Relaxed structures: WMo3N2

Films of WMo3N2 with (100) faces were cut to different thicknesses. Each has the bulk's composition, and bare surfaces. Indices refer to the conventional cell of the ordered crystal (Imm2). On the tetragonal axes of the simpler crystal in which Mo and W aren't told apart, (100) is of the type {100}. The in-plane lattice was held at the bulk's, and all atoms relaxed.

WMo3N2 (Imm2), relaxed in PBEsol (Quantum ESPRESSO):
{"group": "Imm2", "cell": {"a": 4.178, "b": 4.203, "c": 8.11}, "sites": [["Mo", "2a", 0, 0, 0.7474], ["Mo", "2b", 0, 0.5, 0.0203], ["Mo", "2b", 0, 0.5, 0.5009], ["N", "2a", 0, 0, 0.4883], ["N", "2b", 0, 0.5, 0.7618], ["W", "2a", 0, 0, 0.2312]]}

The (100) surface of WMo3N2 (Imm2), 4.2 Å film, relaxed in PBEsol (Quantum ESPRESSO):
12
Lattice="8.11 0 0 0 4.2025 0 0 0 15.0902" pbc="T T F"
N 2.152 0 6.298
N 7.995 2.101 6.386
Mo 2.03 2.101 6.539
Mo 8.064 0 6.612
Mo 4.203 0 6.653
W 5.969 2.101 6.737
W 1.914 0 8.353
Mo 0.148 2.101 8.438
Mo 4.009 2.101 8.478
Mo 6.085 0 8.551
N 3.94 0 8.704
N 6.207 2.101 8.793

The (100) surface of WMo3N2 (Imm2), 6.3 Å film, relaxed in PBEsol (Quantum ESPRESSO):
18
Lattice="8.11 0 0 0 4.2025 0 0 0 17.1803" pbc="T T F"
N 2.171 0 6.387
N 7.956 2.101 6.354
Mo 0.049 0 6.59
Mo 4.236 0 6.595
Mo 1.959 2.101 6.601
W 5.93 2.101 6.616
W 1.961 0 8.59
N 4.052 0 8.59
Mo 6.317 0 8.59
Mo 0.066 2.101 8.59
Mo 3.825 2.101 8.59
N 6.085 2.101 8.59
Mo 0.049 0 10.59
Mo 4.236 0 10.585
Mo 1.959 2.101 10.58
W 5.93 2.101 10.564
N 2.171 0 10.793
N 7.956 2.101 10.826

The (100) surface of WMo3N2 (Imm2), 8.4 Å film, relaxed in PBEsol (Quantum ESPRESSO):
24
Lattice="8.11 0 0 0 4.2025 0 0 0 19.2705" pbc="T T F"
N 7.97 2.101 6.338
N 2.163 0 6.361
Mo 0.042 0 6.576
Mo 4.23 0 6.6
Mo 1.966 2.101 6.572
W 5.954 2.101 6.638
W 1.97 0 8.535
Mo 0.058 2.101 8.54
N 4.071 0 8.583
Mo 6.243 0 8.599
Mo 3.881 2.101 8.58
N 6.058 2.101 8.611
N 2.003 0 10.659
Mo 4.113 0 10.73
Mo 7.936 0 10.691
N 0.016 2.101 10.687
Mo 2.188 2.101 10.671
W 6.025 2.101 10.736
W 1.899 0 12.633
Mo 6.021 0 12.699
Mo 0.175 2.101 12.67
Mo 4.097 2.101 12.695
N 3.915 0 12.933
N 6.218 2.101 12.909
